Relaxed structures: Na2Bi2S3Te

Films of Na2Bi2S3Te with (010) faces were cut to different thicknesses. Each has the bulk's composition, and bare surfaces. Indices refer to the conventional cell of the ordered crystal (Cm). The in-plane lattice was held at the bulk's, and all atoms relaxed.

The (010) surface of Na2Bi2S3Te (Cm), 4.2 Å film, relaxed in PBE (GPAW):
16
Lattice="7.2566 -0.0002 0 -2.3566 14.0799 0 0 0 15.0867" pbc="T T F"
Te 3.574 5.456 5.848
Na 1.053 3.331 6.535
Bi -1.054 7.201 6.462
S 6.116 1.438 6.827
S 1.318 8.832 6.777
Bi 1.283 13.996 7.042
Na 3.681 10.619 7.114
S -1.178 12.487 7.119
Na 4.86 3.579 7.973
S 0.001 5.447 7.968
Bi 2.462 6.956 8.044
S 2.496 1.792 8.31
S 4.937 8.478 8.26
Bi 0.124 0.161 8.624
Na -0.125 10.371 8.552
Te 2.396 12.495 9.239

The (010) surface of Na2Bi2S3Te (Cm), 6.3 Å film, relaxed in PBE (GPAW):
24
Lattice="7.2566 -0.0002 0 -2.3566 14.0799 0 0 0 17.1734" pbc="T T F"
Te 3.543 5.362 6.277
S -1.026 12.458 6.508
S 6.184 1.819 6.649
Na 1.097 3.429 6.606
Bi -0.793 7.247 6.64
S 1.068 8.897 6.587
Na 3.593 10.137 6.556
Bi 0.93 13.933 6.588
Bi 7.127 0.44 8.587
S 2.58 1.543 8.587
Na 4.907 3.41 8.587
S 0.12 5.603 8.587
Bi 2.602 6.893 8.587
S 5.078 8.574 8.587
Na -0.144 10.645 8.587
Te 2.533 12.322 8.587
S 6.184 1.819 10.524
Bi -0.793 7.247 10.533
Na 1.097 3.429 10.567
S 1.068 8.897 10.586
Na 3.593 10.137 10.618
Bi 0.93 13.933 10.586
S -1.026 12.458 10.666
Te 3.543 5.362 10.897

The (010) surface of Na2Bi2S3Te (Cm), 8.3 Å film, relaxed in PBE (GPAW):
32
Lattice="7.2566 -0.0002 0 -2.3566 14.0799 0 0 0 19.2602" pbc="T T F"
Te 3.55 5.383 5.927
Na 3.676 10.436 6.425
Bi -1.034 7.104 6.47
S 1.214 8.793 6.49
S 6.109 1.564 6.689
Na 1.076 3.379 6.682
S -1.095 12.581 6.702
Bi 3.593 0.081 6.777
Bi 2.443 7.085 8.037
Na 4.854 3.541 8.097
S 4.92 8.622 8.086
S 0.022 5.499 8.194
Na -0.141 10.467 8.266
Bi 0.087 0.062 8.407
S 2.532 1.699 8.449
Te 2.495 12.261 8.596
Te 3.673 5.221 10.664
S 1.354 8.739 10.811
Bi -1.091 7.102 10.853
Na 1.037 3.427 10.994
S -1.157 12.539 11.067
Bi 3.622 0.045 11.223
S 6.098 1.582 11.174
Na 3.676 10.581 11.163
Bi 2.415 7.121 12.483
S 0.083 5.541 12.558
S 4.931 8.603 12.571
Na -0.103 10.419 12.578
Bi 0.144 0.064 12.79
S 2.392 1.753 12.77
Na 4.854 3.396 12.835
Te 2.372 12.423 13.333

The (010) surface of Na2Bi2S3Te (Cm), 10.4 Å film, relaxed in PBE (GPAW):
40
Lattice="7.2566 -0.0002 0 -2.3566 14.0799 0 0 0 21.3469" pbc="T T F"
Te 3.516 5.379 6.206
Na 3.468 10.134 6.368
S 1.043 8.777 6.631
S -0.995 12.628 6.567
Bi 3.429 0.007 6.653
S 6.229 1.758 6.681
Bi -1.014 7.154 6.718
Na 1.119 3.436 6.756
Bi 2.457 7.07 8.378
S 4.898 8.698 8.35
Te 2.603 12.266 8.432
Bi 0.012 0.239 8.458
Na 4.943 3.376 8.467
Na -0.146 10.629 8.51
S 2.597 1.624 8.567
S 0.026 5.584 8.622
S 6.195 1.702 10.673
Na 1.103 3.398 10.673
Te 3.608 5.262 10.673
Bi -0.93 7.202 10.673
S 1.139 8.792 10.673
Na 3.751 10.221 10.673
S -0.952 12.412 10.673
Bi 1.113 13.962 10.673
S 0.026 5.584 12.725
S 2.597 1.624 12.78
Na -0.146 10.629 12.837
Bi 0.012 0.239 12.889
Na 4.943 3.376 12.879
Te 2.603 12.266 12.915
Bi 2.457 7.07 12.969
S 4.898 8.698 12.997
Na 1.119 3.436 14.591
Bi -1.014 7.154 14.629
Bi 3.429 0.007 14.694
S 6.229 1.758 14.666
S 1.043 8.777 14.716
S -0.995 12.628 14.78
Na 3.468 10.134 14.979
Te 3.516 5.379 15.141
